Relaxed structures: BP

In BP, every P atom was replaced by N or As. Each began in the structure of BP, and the atoms and the lattice relaxed within its symmetry.

BP (F-43m), relaxed in PBEsol (VASP):
{"group": "F-43m", "cell": {"a": 4.521}, "sites": [["B", "4a", 0, 0, 0], ["P", "4c", 0.25, 0.25, 0.25]]}

BP (F-43m), relaxed in PBE+D2 (Quantum ESPRESSO):
{"group": "F-43m", "cell": {"a": 4.516}, "sites": [["B", "4a", 0, 0, 0], ["P", "4c", 0.25, 0.25, 0.25]]}

BN (F-43m), relaxed in PBEsol (VASP):
{"group": "F-43m", "cell": {"a": 3.608}, "sites": [["B", "4a", 0, 0, 0], ["N", "4c", 0.25, 0.25, 0.25]]}

BN (F-43m), relaxed in PBE+D2 (Quantum ESPRESSO):
{"group": "F-43m", "cell": {"a": 3.612}, "sites": [["B", "4a", 0, 0, 0], ["N", "4c", 0.25, 0.25, 0.25]]}

BAs (F-43m), relaxed in PBE+D2 (Quantum ESPRESSO):
{"group": "F-43m", "cell": {"a": 4.787}, "sites": [["As", "4c", 0.25, 0.25, 0.25], ["B", "4a", 0, 0, 0]]}

BAs (F-43m), held on the lattice of BP, relaxed in PBEsol (VASP):
{"group": "F-43m", "cell": {"a": 4.521}, "sites": [["As", "4c", 0.25, 0.25, 0.25], ["B", "4a", 0, 0, 0]]}

BAs (F-43m), held on the lattice of BP, relaxed in PBE+D2 (Quantum ESPRESSO):
{"group": "F-43m", "cell": {"a": 4.516}, "sites": [["As", "4c", 0.25, 0.25, 0.25], ["B", "4a", 0, 0, 0]]}
